Relaxed structures: ZrTiMoSi6

In ZrTiMoSi6, one Zr atom in 4 was replaced by Na, Y or Hf. All runs used one cell of 36 atoms, in which the atoms and the lattice relaxed.

Na substituting for Zr in ZrTiMoSi6 (P2), 1 in 4, relaxed in PBEsol (VASP):
{"group": "C2", "cell": {"a": 9.553, "b": 13.208, "c": 8.212, "beta": 90.34}, "sites": [["Mo", "4c", 0.1247, 0.2482, 0.7504], ["Mo", "4c", 0.1284, 0.7516, 0.7491], ["Na", "2a", 0, 0.4184, 0], ["Si", "4c", 0.001, 0.9163, 0.3411], ["Si", "4c", 0.0021, 0.4159, 0.6549], ["Si", "4c", 0.1174, 0.0869, 0.5824], ["Si", "4c", 0.1185, 0.5869, 0.5827], ["Si", "4c", 0.121, 0.7474, 0.4146], ["Si", "4c", 0.1213, 0.2467, 0.4135], ["Si", "4c", 0.1237, 0.245, 0.0833], ["Si", "4c", 0.1285, 0.7474, 0.086], ["Si", "4c", 0.1311, 0.5894, 0.9181], ["Si", "4c", 0.1327, 0.0862, 0.9192], ["Si", "4c", 0.248, 0.9178, 0.8424], ["Si", "4c", 0.2483, 0.9145, 0.1607], ["Ti", "4c", 0.1255, 0.5838, 0.2501], ["Ti", "4c", 0.1278, 0.0813, 0.2505], ["Zr", "2a", 0, 0.9164, 0], ["Zr", "4c", 0.2497, 0.4172, 0.497]]}

Y substituting for Zr in ZrTiMoSi6 (P2), 1 in 4, relaxed in PBEsol (VASP):
{"group": "C2", "cell": {"a": 9.646, "b": 13.204, "c": 8.24, "beta": 90.06}, "sites": [["Mo", "4c", 0.1246, 0.2497, 0.7499], ["Mo", "4c", 0.1248, 0.7507, 0.7484], ["Si", "4c", 0.0001, 0.4163, 0.3471], ["Si", "4c", 0.001, 0.9159, 0.3416], ["Si", "4c", 0.117, 0.087, 0.5813], ["Si", "4c", 0.1173, 0.5868, 0.5807], ["Si", "4c", 0.1219, 0.247, 0.4151], ["Si", "4c", 0.1223, 0.7468, 0.415], ["Si", "4c", 0.1267, 0.7475, 0.0867], ["Si", "4c", 0.1291, 0.2443, 0.0875], ["Si", "4c", 0.1321, 0.0869, 0.9191], ["Si", "4c", 0.1348, 0.5901, 0.9183], ["Si", "4c", 0.245, 0.9147, 0.1603], ["Si", "4c", 0.2465, 0.9167, 0.841], ["Ti", "4c", 0.1255, 0.5834, 0.2502], ["Ti", "4c", 0.1255, 0.082, 0.2517], ["Y", "2a", 0, 0.417, 0], ["Zr", "2a", 0, 0.917, 0], ["Zr", "4c", 0.2494, 0.917, 0.5007]]}

Hf substituting for Zr in ZrTiMoSi6 (P2), 1 in 4, relaxed in PBEsol (VASP):
{"group": "C2", "cell": {"a": 9.588, "b": 13.134, "c": 8.211, "beta": 90.06}, "sites": [["Hf", "2a", 0, 0.417, 0], ["Mo", "4c", 0.1247, 0.2505, 0.7504], ["Mo", "4c", 0.1251, 0.7501, 0.7503], ["Si", "4c", 0.0005, 0.4161, 0.3409], ["Si", "4c", 0.0006, 0.916, 0.3416], ["Si", "4c", 0.1169, 0.0871, 0.5806], ["Si", "4c", 0.1169, 0.5871, 0.5804], ["Si", "4c", 0.1222, 0.247, 0.4145], ["Si", "4c", 0.1222, 0.747, 0.4144], ["Si", "4c", 0.1274, 0.2473, 0.0853], ["Si", "4c", 0.1278, 0.7469, 0.0854], ["Si", "4c", 0.1328, 0.5866, 0.9197], ["Si", "4c", 0.1332, 0.0871, 0.9195], ["Si", "4c", 0.2487, 0.416, 0.1579], ["Si", "4c", 0.25, 0.9161, 0.1582], ["Ti", "4c", 0.1248, 0.5824, 0.2498], ["Ti", "4c", 0.1251, 0.0826, 0.2498], ["Zr", "2a", 0, 0.917, 0], ["Zr", "4c", 0.2499, 0.417, 0.4999]]}
